Tetragonal SrZrNi4Si4 from first principles

SrZrNi4Si4 was derived from SrZrPd4Ga4 (P4mm; itself made from LaPd2Ga2 by substitution) by replacing Ga by Si, then replacing Pd by Ni.

VASP relaxed the cell in PBE, with PBE PAW potentials (Si, Ni, Sr_sv, Zr_sv), a 500 eV cutoff, Gaussian smearing of 0.1 eV. A copy was also relaxed with the machine-learned potential SevenNet-l3i5.

Computing times, on virtual CPUs of a shared server
Method | k-points | One run
PBE (VASP) | 7×7×3 | 2.3 min on 1 CPU
r2SCAN (VASP) | 7×7×3 | 3.6 min on 2 CPUs
SevenNet-l3i5 | n/a | under 1 s on 1 CPU
One run is the wall time to compute the 10-atom cell from scratch, at fixed geometry with those k-points, plus any analysis of its bands, orbitals and charges, which differs between methods.

The density of states is a broadened average over interpolated bands, and can be 20% or more from the value at the Fermi level itself. The properties listed below are for a state with no moment on Ni.

Method | Formation energy (eV/atom) | Volume per atom (Å³) | Bulk modulus (GPa) | Density of states at E_F (states/eV per atom)
PBE | −0.656 | 15.17 | n/a | 0.60
SevenNet-l3i5 | −0.674 | 14.85 | 103 | n/a

It has no band gap in PBE.

At 0 K, SevenNet-l3i5 finds a vibration that is very soft or unstable.

The crystal is tetragonal (P4mm). Its primitive cell in POSCAR format:
SrZrNi4Si4
1.0
0.0017 -3.9339 0
3.9339 0.0017 0
0 0 9.8014
Si Sr Zr Ni
4 1 1 4
Direct
0 0.5 0.4837
0.5 0 0.4837
0 0 0.8913
0.5 0.5 0.1378
0.5 0.5 0.7487
0 0 0.2509
0 0.5 0.0158
0.5 0 0.0158
0 0 0.6079
0.5 0.5 0.3645